Crystal record: Ca4Ir2NiPtN4 (Fmmm)

Ca4Ir2NiPtN4 was built from Ca2IrPtN2 (Pmmm) by replacing 50% of the Pt by Pd in an ordered pattern, then replacing Pd by Ni.

Structure relaxed by r2SCAN in the program VASP. Relaxed separately: PBEsol (VASP) and the machine-learned potential PET-OMat-S.

Computing times, on virtual CPUs of a shared Intel Xeon server
Method | k-points | One run
r2SCAN (VASP) | 6×6×6 | 4.4 min on 12 CPUs
PBEsol (VASP) | 6×6×6 | 3.4 min on 4 CPUs
PET-OMat-S | n/a | under 1 s on 1 CPU
One run is the wall time to compute the 12-atom cell from scratch, at fixed geometry with those k-points, plus any analysis of its bands, orbitals and charges, which differs between methods.

The properties listed below are for a state with no moment on Ni. The density of states is a broadened average over interpolated bands, and can be 20% or more from the value at the Fermi level itself.

{"space_group": "Fmmm (No. 69)", "abc_angstrom": [7.318, 7.444, 14.337], "angles": [90, 90, 90], "sites": [["N", "8g", 0.2627, 0, 0], ["N", "8c", 0, 0.25, 0.25], ["Ca", "16j", 0.25, 0.25, 0.1241], ["Ir", "8i", 0, 0, 0.2504], ["Ni", "4b", 0, 0, 0.5], ["Pt", "4a", 0, 0, 0]]}

At 0 K, PET-OMat-S finds no imaginary vibration in a supercell of 48 atoms.

Property | r2SCAN | PBEsol | PET-OMat-S
Formation energy (eV/atom) | −0.800 | −0.732 | −0.704
Volume per atom (Å³) | 16.27 | 15.88 | 16.49
Bulk modulus (GPa) | n/a | n/a | 109
Density of states within 0.4 eV of E_F (states/eV per atom) | 0.34 | 0.37 | n/a

It has no band gap in r2SCAN, and the states at the Fermi level are mainly Ir d, Ni d and N p.